Relaxed structures: La2NiAlO6

In La2NiAlO6, every Al atom was replaced by Sc or Ti. Each began in the structure of La2NiAlO6, and the atoms and the lattice relaxed within its symmetry.

La2NiTiO6 (P4/mmm), held on the lattice of La2NiAlO6, relaxed in PBEsol (VASP):
{"group": "P4/mmm", "cell": {"a": 3.789, "c": 7.507}, "sites": [["La", "2h", 0.5, 0.5, 0.2312], ["Ni", "1a", 0, 0, 0], ["O", "2e", 0, 0.5, 0.5], ["O", "2f", 0, 0.5, 0], ["O", "2g", 0, 0, 0.2495], ["Ti", "1b", 0, 0, 0.5]]}
